Relaxed structures: Pd12Ag3Cu

One point defect at a time was put into Pd12Ag3Cu: Pd vacancy (site 2 of 5); Ag vacancy (site 1 of 2); Ag vacancy (site 2 of 2). The perfect cell has 32 atoms. Its lattice was held, and the atoms relaxed.

Pd12Ag3Cu (P4/mmm), relaxed in r2SCAN+D3(BJ)-ATM:
{"group": "P4/mmm", "cell": {"a": 3.914, "c": 15.628}, "sites": [["Ag", "1d", 0.5, 0.5, 0.5], ["Ag", "2h", 0.5, 0.5, 0.2455], ["Cu", "1c", 0.5, 0.5, 0], ["Pd", "1a", 0, 0, 0], ["Pd", "1b", 0, 0, 0.5], ["Pd", "2g", 0, 0, 0.2452], ["Pd", "4i", 0, 0.5, 0.1179], ["Pd", "4i", 0, 0.5, 0.3727]]}

A neutral Pd vacancy (site 2 of 5) in Pd12Ag3Cu (P4/mmm), 32-atom cell, relaxed in r2SCAN:
{"group": "I4/mmm", "cell": {"a": 5.551, "c": 31.359}, "sites": [["Ag", "4c", 0, 0.5, 0], ["Ag", "8g", 0, 0.5, 0.1267], ["Cu", "4d", 0, 0.5, 0.25], ["Pd", "2b", 0, 0, 0.5], ["Pd", "4e", 0, 0, 0.1267], ["Pd", "4e", 0, 0, 0.25], ["Pd", "4e", 0, 0, 0.373], ["Pd", "16m", 0.248, 0.248, 0.0628], ["Pd", "16m", 0.2499, 0.2499, 0.1908]]}

A neutral Pd vacancy (site 2 of 5) in Pd12Ag3Cu (P4/mmm), 32-atom cell, relaxed in PBEsol:
{"group": "I4/mmm", "cell": {"a": 5.501, "c": 31.091}, "sites": [["Ag", "4c", 0, 0.5, 0], ["Ag", "8g", 0, 0.5, 0.1265], ["Cu", "4d", 0, 0.5, 0.25], ["Pd", "2b", 0, 0, 0.5], ["Pd", "4e", 0, 0, 0.1264], ["Pd", "4e", 0, 0, 0.2499], ["Pd", "4e", 0, 0, 0.3732], ["Pd", "16m", 0.2481, 0.2481, 0.0628], ["Pd", "16m", 0.2499, 0.2499, 0.1905]]}

A neutral Pd vacancy (site 2 of 5) in Pd12Ag3Cu (P4/mmm), 32-atom cell, relaxed in r2SCAN+D3(BJ)-ATM:
{"group": "I4/mmm", "cell": {"a": 5.535, "c": 31.255}, "sites": [["Ag", "4c", 0, 0.5, 0], ["Ag", "8g", 0, 0.5, 0.1266], ["Cu", "4d", 0, 0.5, 0.25], ["Pd", "2b", 0, 0, 0.5], ["Pd", "4e", 0, 0, 0.1266], ["Pd", "4e", 0, 0, 0.2499], ["Pd", "4e", 0, 0, 0.3731], ["Pd", "16m", 0.2478, 0.2478, 0.0627], ["Pd", "16m", 0.25, 0.25, 0.1908]]}

A neutral Ag vacancy (site 1 of 2) in Pd12Ag3Cu (P4/mmm), 32-atom cell, relaxed in r2SCAN:
{"group": "I4/mmm", "cell": {"a": 5.551, "c": 31.359}, "sites": [["Ag", "2a", 0, 0, 0], ["Ag", "4e", 0, 0, 0.1249], ["Ag", "4e", 0, 0, 0.3738], ["Cu", "4e", 0, 0, 0.2502], ["Pd", "4c", 0, 0.5, 0], ["Pd", "4d", 0, 0.5, 0.25], ["Pd", "8g", 0, 0.5, 0.1256], ["Pd", "16m", 0.2454, 0.2454, 0.4389], ["Pd", "16m", 0.2494, 0.2494, 0.1902]]}

A neutral Ag vacancy (site 1 of 2) in Pd12Ag3Cu (P4/mmm), 32-atom cell, relaxed in PBEsol:
{"group": "I4/mmm", "cell": {"a": 5.501, "c": 31.091}, "sites": [["Ag", "2a", 0, 0, 0], ["Ag", "4e", 0, 0, 0.1249], ["Ag", "4e", 0, 0, 0.374], ["Cu", "4e", 0, 0, 0.2502], ["Pd", "4c", 0, 0.5, 0], ["Pd", "4d", 0, 0.5, 0.25], ["Pd", "8g", 0, 0.5, 0.1255], ["Pd", "16m", 0.2456, 0.2456, 0.4389], ["Pd", "16m", 0.2495, 0.2495, 0.19]]}

A neutral Ag vacancy (site 1 of 2) in Pd12Ag3Cu (P4/mmm), 32-atom cell, relaxed in r2SCAN+D3(BJ)-ATM:
{"group": "I4/mmm", "cell": {"a": 5.535, "c": 31.255}, "sites": [["Ag", "2a", 0, 0, 0], ["Ag", "4e", 0, 0, 0.1248], ["Ag", "4e", 0, 0, 0.3738], ["Cu", "4e", 0, 0, 0.2502], ["Pd", "4c", 0, 0.5, 0], ["Pd", "4d", 0, 0.5, 0.25], ["Pd", "8g", 0, 0.5, 0.1256], ["Pd", "16m", 0.2453, 0.2453, 0.4389], ["Pd", "16m", 0.2494, 0.2494, 0.1902]]}

A neutral Ag vacancy (site 2 of 2) in Pd12Ag3Cu (P4/mmm), 32-atom cell, relaxed in r2SCAN:
{"group": "I4mm", "cell": {"a": 5.551, "c": 31.359}, "sites": [["Ag", "2a", 0, 0, 0.2489], ["Ag", "2a", 0, 0, 0.3771], ["Ag", "2a", 0, 0, 0.6227], ["Ag", "2a", 0, 0, 0.7476], ["Ag", "2a", 0, 0, 0.8775], ["Cu", "2a", 0, 0, 0.0012], ["Cu", "2a", 0, 0, 0.5024], ["Pd", "4b", 0, 0.5, 0.0018], ["Pd", "4b", 0, 0.5, 0.1226], ["Pd", "4b", 0, 0.5, 0.2481], ["Pd", "4b", 0, 0.5, 0.3775], ["Pd", "8c", 0.2454, 0.2454, 0.1838], ["Pd", "8c", 0.2457, 0.2457, 0.0614], ["Pd", "8c", 0.2494, 0.2494, 0.8128], ["Pd", "8c", 0.2496, 0.2496, 0.442]]}

A neutral Ag vacancy (site 2 of 2) in Pd12Ag3Cu (P4/mmm), 32-atom cell, relaxed in PBEsol:
{"group": "I4mm", "cell": {"a": 5.501, "c": 31.091}, "sites": [["Ag", "2a", 0, 0, 0.2489], ["Ag", "2a", 0, 0, 0.3769], ["Ag", "2a", 0, 0, 0.6229], ["Ag", "2a", 0, 0, 0.7478], ["Ag", "2a", 0, 0, 0.8773], ["Cu", "2a", 0, 0, 0.0011], ["Cu", "2a", 0, 0, 0.5022], ["Pd", "4b", 0, 0.5, 0.0017], ["Pd", "4b", 0, 0.5, 0.1228], ["Pd", "4b", 0, 0.5, 0.2483], ["Pd", "4b", 0, 0.5, 0.3772], ["Pd", "8c", 0.2456, 0.2456, 0.184], ["Pd", "8c", 0.2458, 0.2458, 0.0616], ["Pd", "8c", 0.2495, 0.2495, 0.8127], ["Pd", "8c", 0.2496, 0.2496, 0.4417]]}

A neutral Ag vacancy (site 2 of 2) in Pd12Ag3Cu (P4/mmm), 32-atom cell, relaxed in r2SCAN+D3(BJ)-ATM:
{"group": "I4mm", "cell": {"a": 5.535, "c": 31.255}, "sites": [["Ag", "2a", 0, 0, 0.2489], ["Ag", "2a", 0, 0, 0.3771], ["Ag", "2a", 0, 0, 0.6227], ["Ag", "2a", 0, 0, 0.7476], ["Ag", "2a", 0, 0, 0.8775], ["Cu", "2a", 0, 0, 0.0011], ["Cu", "2a", 0, 0, 0.5024], ["Pd", "4b", 0, 0.5, 0.0018], ["Pd", "4b", 0, 0.5, 0.1226], ["Pd", "4b", 0, 0.5, 0.2481], ["Pd", "4b", 0, 0.5, 0.3774], ["Pd", "8c", 0.2453, 0.2453, 0.1838], ["Pd", "8c", 0.2456, 0.2456, 0.0614], ["Pd", "8c", 0.2494, 0.2494, 0.8127], ["Pd", "8c", 0.2495, 0.2495, 0.442]]}
